LiTiNO (Pmmn)

The starting structure is a calculated one, made by putting other elements into a structure from the Materials Project or the Crystallography Open Database and relaxing it with the learned potential PET-OMat.

Method
The geometry is from HSE06 (VASP, 520 eV cutoff) under symmetry constraints. Single-point runs followed with local-orbital PBEsol+U (SIESTA; U = 3 eV on Ti 3d). Values from r2SCAN (VASP) and the machine-learned potential SevenNet-l3i5 follow a separate relaxation.

Computing times, on virtual CPUs of a shared Intel Xeon server
Method | k-points | One run
HSE06 (VASP) | 5×4×3 | not given
r2SCAN (VASP) | 8×6×4 | not given
PBEsol+U (SIESTA) | 8×6×4 | 1.7 min on 2 CPUs
SCAN (VASP) | 8×6×4 | not given
TASK (VASP) | 8×6×4 | not given
TPSSh (VASP) | 5×3×2 | not given
SevenNet-l3i5 | n/a | under 1 s on 1 CPU
One run is the wall time to compute the 8-atom cell from scratch, at fixed geometry with those k-points, plus any analysis of its bands, orbitals and charges, which differs between methods. Semilocal runs correct the energies, forces and stresses of HSE06 (VASP) for a coarse k-mesh, and a single run's time leaves them out.

The HSE06 k-mesh is coarse, which can put its gap about 0.05 eV off.

Structure
The crystal is orthorhombic (Pmmn). Its primitive cell in fractional coordinates:
a, b, c = 2.953, 4.042, 6.04 Å; α, β, γ = 90°, 90°, 90°
Li 0 0 0.1111
Li 0.5 0.5 0.8889
N 0 0.5 0.6001
N 0.5 0 0.3999
O 0 0.5 0.1475
O 0.5 0 0.8525
Ti 0 0 0.6333
Ti 0.5 0.5 0.3667

Li has 2 N at 2.29 and 4 O at 2.03 to 2.15 Å; Ti has 4 N at 2.03 to 2.04 and 2 O at 1.98 Å.

Stability
At 0 K, PBEsol in the program VASP finds no imaginary vibration at the zone centre.

Properties
Property | Method and value
Band gap (eV) | HSE06 gives 2.22, r2SCAN gives 1.44, PBEsol+U gives 1.46
Formation energy (eV/atom) | HSE06 gives −2.178, r2SCAN gives −2.295, SevenNet-l3i5 gives −2.031
Volume per atom (Å³) | HSE06 gives 9.01, r2SCAN gives 9.09, SevenNet-l3i5 gives 9.32
Bulk modulus (GPa) | SevenNet-l3i5 gives 135
Harmonic-mean hole mass (m_e) | PBEsol+U gives 0.39
Shear modulus (GPa) | SevenNet-l3i5 gives 82
Debye temperature from elasticity (K) | SevenNet-l3i5 gives 731
Highest TO phonon at Γ (cm⁻¹) | SevenNet-l3i5 gives 630

In HSE06 the valence edge is mainly N p.